Computed properties of CsTlIn2Br4 (P2/m)

This crystal was modelled from CsTlIn2I4 (P2/m) by replacing I by Br.

Structure relaxed by r2SCAN in our DFT code. Also run on that structure: the hybrid HSE06 (our DFT code). Relaxed separately: PBEsol (our DFT code) and the machine-learned potential PET-OMat-S.

Computing times, on virtual CPUs of a shared AMD EPYC server
Method | k-points | One run
r2SCAN (our DFT code) | 3×5×3 | 46 s on 1 CPU
PBEsol (our DFT code) | 3×5×3 | 24 s on 1 CPU
MS2 (GPAW) | 3×5×3 | not given
HSE06 (our DFT code) | 2×3×2 | 53 s on 1 CPU
PET-OMat-S | n/a | under 1 s on 1 CPU
One run is the wall time to compute the 8-atom cell from scratch, at fixed geometry with those k-points, plus any analysis of its bands, orbitals and charges, which differs between methods.

Spin-orbit coupling is left out of the properties listed below, though the crystal holds Tl. The formation energy's elemental references include the Br2 molecule.

The crystal is monoclinic (P2/m). Its primitive cell in fractional coordinates:
a, b, c = 8.332, 4.834, 8.365 Å; α, β, γ = 90°, 109.56°, 90°
In 0.5 0.5 0
In 0.5 0 0.5
Br 0.2591 0 0.7435
Br 0.7409 0 0.2565
Br 0.2677 0.5 0.266
Br 0.7323 0.5 0.734
Cs 0 0 0
Tl 0 0.5 0.5

Cs has 6 Br at 3.52 to 3.53 Å; Tl has 6 Br at 3.42 to 3.43 Å; In has 6 Br at 3.30 to 3.40 Å.

Property | r2SCAN | HSE06 | PBEsol | PET-OMat-S
Band gap (eV) | 2.35 | 2.81 | 1.85 | n/a
Formation energy (eV/atom) | −1.178 | n/a | −1.020 | −1.109
Volume per atom (Å³) | 39.68 | n/a | 37.48 | 41.08
Bulk modulus (GPa) | n/a | n/a | 19 | 15
Long-wavelength refractive index | 2.03 | n/a | 2.18 | n/a
Shear modulus (GPa) | n/a | n/a | 6 | 5

In r2SCAN the gap is indirect; the valence edge is mainly Br p and In s; the conduction edge is mainly In p and Tl p. BLYP in the program VASP disagrees on the volume per atom, giving 44.55 Å³. The hybrid MN12-SX in the program VASP has no result, as it failed a test of convergence.

At 0 K, r2SCAN finds it unstable, with imaginary vibration at the zone centre (down to 41i cm⁻¹).